Relaxed structures: Pb2SiSe4

A uniaxial stress strained Pb2SiSe4 along [001]. Positive strain is tensile. The atoms and the rest of the lattice relaxed, so that the only stress is the imposed one.

Pb2SiSe4 (P21/c), relaxed in r2SCAN (VASP):
{"group": "P2_1/c", "cell": {"a": 8.705, "b": 7.303, "c": 13.83, "beta": 107.93}, "sites": [["Pb", "4e", 0.056, 0.6464, 0.873], ["Pb", "4e", 0.4431, 0.1433, 0.6377], ["Se", "4e", 0.0638, 0.2338, 0.4436], ["Se", "4e", 0.2551, 0.0159, 0.2348], ["Se", "4e", 0.2686, 0.5205, 0.2625], ["Se", "4e", 0.3654, 0.7209, 0.0432], ["Si", "4e", 0.2037, 0.7499, 0.6452]]}

Pb2SiSe4 (P21/c), relaxed in PBE (GPAW):
{"group": "P2_1/c", "cell": {"a": 8.791, "b": 7.461, "c": 13.95, "beta": 107.66}, "sites": [["Pb", "4e", 0.0577, 0.6387, 0.8745], ["Pb", "4e", 0.4442, 0.1393, 0.6411], ["Se", "4e", 0.0631, 0.232, 0.4436], ["Se", "4e", 0.2546, 0.012, 0.2329], ["Se", "4e", 0.2659, 0.5204, 0.2634], ["Se", "4e", 0.3658, 0.7128, 0.0435], ["Si", "4e", 0.2036, 0.7464, 0.1456]]}

Pb2SiSe4 (P21/c), +1% uniaxial strain along [001], relaxed in r2SCAN (VASP):
{"group": "P2_1/c", "cell": {"a": 8.657, "b": 7.286, "c": 13.967, "beta": 107.83}, "sites": [["Pb", "4e", 0.0574, 0.6475, 0.8748], ["Pb", "4e", 0.4444, 0.1432, 0.6382], ["Se", "4e", 0.0655, 0.2341, 0.4445], ["Se", "4e", 0.2533, 0.0163, 0.2344], ["Se", "4e", 0.2666, 0.5202, 0.2608], ["Se", "4e", 0.3673, 0.7221, 0.0448], ["Si", "4e", 0.2027, 0.7492, 0.6447]]}

Pb2SiSe4 (P21/c), +1% uniaxial strain along [001], relaxed in PBE (GPAW):
{"group": "P2_1/c", "cell": {"a": 8.753, "b": 7.44, "c": 14.09, "beta": 107.62}, "sites": [["Pb", "4e", 0.0589, 0.6399, 0.8763], ["Pb", "4e", 0.4452, 0.1396, 0.6414], ["Se", "4e", 0.0643, 0.2323, 0.4444], ["Se", "4e", 0.2532, 0.012, 0.2328], ["Se", "4e", 0.2643, 0.5194, 0.2615], ["Se", "4e", 0.3674, 0.7139, 0.045], ["Si", "4e", 0.2029, 0.7468, 0.1452]]}

Pb2SiSe4 (P21/c), +2% uniaxial strain along [001], relaxed in r2SCAN (VASP):
{"group": "P2_1/c", "cell": {"a": 8.611, "b": 7.272, "c": 14.105, "beta": 107.75}, "sites": [["Pb", "4e", 0.0587, 0.6484, 0.8766], ["Pb", "4e", 0.4457, 0.1429, 0.6388], ["Se", "4e", 0.0671, 0.2344, 0.4453], ["Se", "4e", 0.2514, 0.0165, 0.2338], ["Se", "4e", 0.2646, 0.5198, 0.2589], ["Se", "4e", 0.3692, 0.7232, 0.0462], ["Si", "4e", 0.2018, 0.7486, 0.6443]]}

Pb2SiSe4 (P21/c), +2% uniaxial strain along [001], relaxed in PBE (GPAW):
{"group": "P2_1/c", "cell": {"a": 8.718, "b": 7.421, "c": 14.23, "beta": 107.6}, "sites": [["Pb", "4e", 0.0601, 0.6408, 0.8781], ["Pb", "4e", 0.4462, 0.1398, 0.6418], ["Se", "4e", 0.0654, 0.2326, 0.4451], ["Se", "4e", 0.2517, 0.0118, 0.2326], ["Se", "4e", 0.2627, 0.5183, 0.2597], ["Se", "4e", 0.369, 0.7149, 0.0465], ["Si", "4e", 0.2023, 0.747, 0.1449]]}

Pb2SiSe4 (P21/c), +3% uniaxial strain along [001], relaxed in r2SCAN (VASP):
{"group": "P2_1/c", "cell": {"a": 8.57, "b": 7.255, "c": 14.244, "beta": 107.69}, "sites": [["Pb", "4e", 0.06, 0.6494, 0.8784], ["Pb", "4e", 0.4468, 0.1429, 0.6394], ["Se", "4e", 0.0684, 0.2347, 0.4461], ["Se", "4e", 0.2497, 0.0165, 0.2334], ["Se", "4e", 0.2627, 0.5191, 0.2571], ["Se", "4e", 0.371, 0.7241, 0.0477], ["Si", "4e", 0.2011, 0.7481, 0.6439]]}

Pb2SiSe4 (P21/c), +3% uniaxial strain along [001], relaxed in PBE (GPAW):
{"group": "P2_1/c", "cell": {"a": 8.685, "b": 7.405, "c": 14.369, "beta": 107.6}, "sites": [["Pb", "4e", 0.0613, 0.6418, 0.8799], ["Pb", "4e", 0.447, 0.1402, 0.6422], ["Se", "4e", 0.0664, 0.2328, 0.4459], ["Se", "4e", 0.2504, 0.0114, 0.2325], ["Se", "4e", 0.261, 0.517, 0.2578], ["Se", "4e", 0.3706, 0.7156, 0.0481], ["Si", "4e", 0.2019, 0.7472, 0.1447]]}

Pb2SiSe4 (P21/c), +3% uniaxial strain along [001], other dimensions held, relaxed in r2SCAN (VASP):
{"group": "P2_1/c", "cell": {"a": 8.734, "b": 7.304, "c": 14.244, "beta": 108.41}, "sites": [["Pb", "4e", 0.0586, 0.6466, 0.878], ["Pb", "4e", 0.4445, 0.1434, 0.6392], ["Se", "4e", 0.0634, 0.233, 0.4452], ["Se", "4e", 0.2526, 0.0116, 0.2349], ["Se", "4e", 0.2663, 0.5153, 0.2577], ["Se", "4e", 0.3666, 0.7205, 0.0476], ["Si", "4e", 0.2034, 0.7483, 0.1452]]}

Pb2SiSe4 (P21/c), +3% uniaxial strain along [001], other dimensions held, relaxed in PBE (GPAW):
{"group": "P2_1/c", "cell": {"a": 8.815, "b": 7.461, "c": 14.369, "beta": 108.15}, "sites": [["Pb", "4e", 0.0604, 0.6392, 0.8798], ["Pb", "4e", 0.4446, 0.1407, 0.6421], ["Se", "4e", 0.0624, 0.2314, 0.4451], ["Se", "4e", 0.2529, 0.0064, 0.2338], ["Se", "4e", 0.2634, 0.5138, 0.2584], ["Se", "4e", 0.3673, 0.7121, 0.0483], ["Si", "4e", 0.2037, 0.7439, 0.1459]]}
